Relaxed structures: MgSiO3

Films of MgSiO3 with (001) faces were cut to different thicknesses. Each has the bulk's composition, and bare surfaces. The in-plane lattice was held at the bulk's, and all atoms relaxed.

The (001) surface of MgSiO3 (C2/c), 4.9 Å film, relaxed in PBEsol (VASP):
20
Lattice="6.67 -0.0003 0 -0.9588 6.6007 0 0 0 16.7339" pbc="T T F"
O 0.447 4.695 6.539
O 0.416 0.762 6.68
Mg 4.931 0.55 6.965
Si 0.551 6.185 7.123
Mg 0.536 2.816 7.222
O 5.082 2.49 7.279
O 3.025 0.156 7.403
O 4.468 5.234 7.372
Si 4.126 3.667 7.808
O 2.564 3.275 7.899
O 0.071 5.987 8.835
Si 5.179 5.595 8.926
O 0.569 2.506 9.331
O 4.837 4.028 9.362
O 5.182 0.171 9.455
Mg 2.1 6.446 9.512
Si 2.084 3.078 9.61
Mg 5.333 2.111 9.769
O 3.178 1.9 10.054
O 2.188 4.567 10.195

The (001) surface of MgSiO3 (C2/c), 7.4 Å film, relaxed in PBEsol (VASP):
30
Lattice="6.67 -0.0003 0 -0.9588 6.6007 0 0 0 19.1922" pbc="T T F"
O 0.426 4.788 6.515
O 0.408 0.849 6.727
Mg 0.38 2.889 6.841
O 4.116 5.073 6.763
Mg 4.934 0.396 7.075
Si 0.523 6.25 7.181
O 2.971 0.244 7.498
O 5.064 2.545 7.497
Si 4.068 3.844 7.718
O 2.48 3.255 8.035
O 0.143 5.976 8.868
O 5.166 0.237 9.092
O 4.776 4.27 9.318
Mg 5.21 2.198 9.596
Si 2.105 2.87 9.612
Si 5.363 5.822 9.58
Mg 2.195 6.422 9.596
O 0.653 2.067 9.874
O 3.275 1.873 10.1
O 2.048 4.328 10.325
O 5.69 6.249 11.157
Si 0.333 1.305 11.475
O 5.574 2.104 11.695
O 2.639 6.302 11.694
Si 2.265 4.743 12.011
Mg 3.467 1.666 12.117
O 1.542 1.529 12.429
Mg 5.63 4.118 12.351
O 3.606 3.853 12.466
O 0.832 4.437 12.677

The (001) surface of MgSiO3 (C2/c), 9.8 Å film, relaxed in PBEsol (VASP):
40
Lattice="6.67 -0.0003 0 -0.9588 6.6007 0 0 0 21.6504" pbc="T T F"
O 0.436 4.835 6.646
O 0.411 0.926 6.677
O 4.29 5.252 6.701
Mg 5.005 0.549 6.971
Mg 0.473 2.946 7.118
Si 0.51 6.352 7.133
O 2.981 0.369 7.348
O 5.09 2.61 7.412
Si 4.249 3.998 7.624
O 2.687 3.563 8.009
O 0.169 6.23 8.919
O 5.162 0.313 9.141
O 0.616 2.717 9.216
O 4.886 4.351 9.243
Mg 3.116 0.08 9.284
Mg 5.387 2.292 9.533
Si 2.127 3.151 9.494
Si 5.39 5.889 9.584
O 3.132 1.994 10.112
O 2.202 4.603 10.407
O 5.565 5.99 11.244
O 5.594 1.998 11.539
Mg 3.338 1.7 12.117
Si 2.377 4.704 12.066
Si -0.071 0.841 12.156
O 1.44 1.276 12.434
Mg 5.61 3.913 12.366
O 2.881 6.242 12.408
O 3.563 3.679 12.51
O 0.928 4.363 12.731
O 6.038 0.429 13.641
Si 3.518 6.595 14.026
O 3.635 1.382 14.238
O 5.745 3.623 14.302
Mg 1.582 1.047 14.532
Si 0.587 4.241 14.518
Mg 3.721 3.443 14.679
O 3.477 5.34 14.949
O 1.644 3.066 14.973
O 0.661 5.758 15.005
